Relaxed structures: SrNbO3

Hydrostatic pressure was applied to SrNbO3. The atoms and the lattice relaxed at each pressure.

SrNbO3 (Pm-3m), unstable to distortion according to a learned potential, relaxed in optB86b-vdW (VASP):
{"group": "Pm-3m", "cell": {"a": 4.068}, "sites": [["Nb", "1b", 0.5, 0.5, 0.5], ["O", "3c", 0, 0.5, 0.5], ["Sr", "1a", 0, 0, 0]]}

SrNbO3 (Pm-3m), unstable to distortion according to a learned potential, relaxed in MS0 (VASP):
{"group": "Pm-3m", "cell": {"a": 4.04}, "sites": [["Nb", "1b", 0.5, 0.5, 0.5], ["O", "3c", 0, 0.5, 0.5], ["Sr", "1a", 0, 0, 0]]}

SrNbO3 (Pm-3m), at 5 GPa, relaxed in r2SCAN (VASP):
{"group": "Pm-3m", "cell": {"a": 4.005}, "sites": [["Nb", "1b", 0.5, 0.5, 0.5], ["O", "3c", 0, 0.5, 0.5], ["Sr", "1a", 0, 0, 0]]}

SrNbO3 (Pm-3m), at 5 GPa, relaxed in PBEsol (Quantum ESPRESSO):
{"group": "Pm-3m", "cell": {"a": 3.985}, "sites": [["Nb", "1b", 0.5, 0.5, 0.5], ["O", "3c", 0, 0.5, 0.5], ["Sr", "1a", 0, 0, 0]]}

SrNbO3 (Pm-3m), at 5 GPa, relaxed in optB86b-vdW (VASP):
{"group": "Pm-3m", "cell": {"a": 4.033}, "sites": [["Nb", "1b", 0.5, 0.5, 0.5], ["O", "3c", 0, 0.5, 0.5], ["Sr", "1a", 0, 0, 0]]}

SrNbO3 (Pm-3m), at 5 GPa, relaxed in MS0 (VASP):
{"group": "Pm-3m", "cell": {"a": 4.006}, "sites": [["Nb", "1b", 0.5, 0.5, 0.5], ["O", "3c", 0, 0.5, 0.5], ["Sr", "1a", 0, 0, 0]]}

SrNbO3 (Pm-3m), at 10 GPa, relaxed in r2SCAN (VASP):
{"group": "Pm-3m", "cell": {"a": 3.975}, "sites": [["Nb", "1b", 0.5, 0.5, 0.5], ["O", "3c", 0, 0.5, 0.5], ["Sr", "1a", 0, 0, 0]]}

SrNbO3 (Pm-3m), at 10 GPa, relaxed in optB86b-vdW (VASP):
{"group": "Pm-3m", "cell": {"a": 4.002}, "sites": [["Nb", "1b", 0.5, 0.5, 0.5], ["O", "3c", 0, 0.5, 0.5], ["Sr", "1a", 0, 0, 0]]}

SrNbO3 (Pm-3m), at 10 GPa, relaxed in MS0 (VASP):
{"group": "Pm-3m", "cell": {"a": 3.975}, "sites": [["Nb", "1b", 0.5, 0.5, 0.5], ["O", "3c", 0, 0.5, 0.5], ["Sr", "1a", 0, 0, 0]]}

SrNbO3 (Pm-3m), at 15 GPa, relaxed in r2SCAN (VASP):
{"group": "Pm-3m", "cell": {"a": 3.947}, "sites": [["Nb", "1b", 0.5, 0.5, 0.5], ["O", "3c", 0, 0.5, 0.5], ["Sr", "1a", 0, 0, 0]]}

SrNbO3 (Pm-3m), at 15 GPa, relaxed in PBEsol (Quantum ESPRESSO):
{"group": "Pm-3m", "cell": {"a": 3.928}, "sites": [["Nb", "1b", 0.5, 0.5, 0.5], ["O", "3c", 0, 0.5, 0.5], ["Sr", "1a", 0, 0, 0]]}

SrNbO3 (Pm-3m), at 15 GPa, relaxed in optB86b-vdW (VASP):
{"group": "Pm-3m", "cell": {"a": 3.974}, "sites": [["Nb", "1b", 0.5, 0.5, 0.5], ["O", "3c", 0, 0.5, 0.5], ["Sr", "1a", 0, 0, 0]]}

SrNbO3 (Pm-3m), at 15 GPa, relaxed in MS0 (VASP):
{"group": "Pm-3m", "cell": {"a": 3.948}, "sites": [["Nb", "1b", 0.5, 0.5, 0.5], ["O", "3c", 0, 0.5, 0.5], ["Sr", "1a", 0, 0, 0]]}
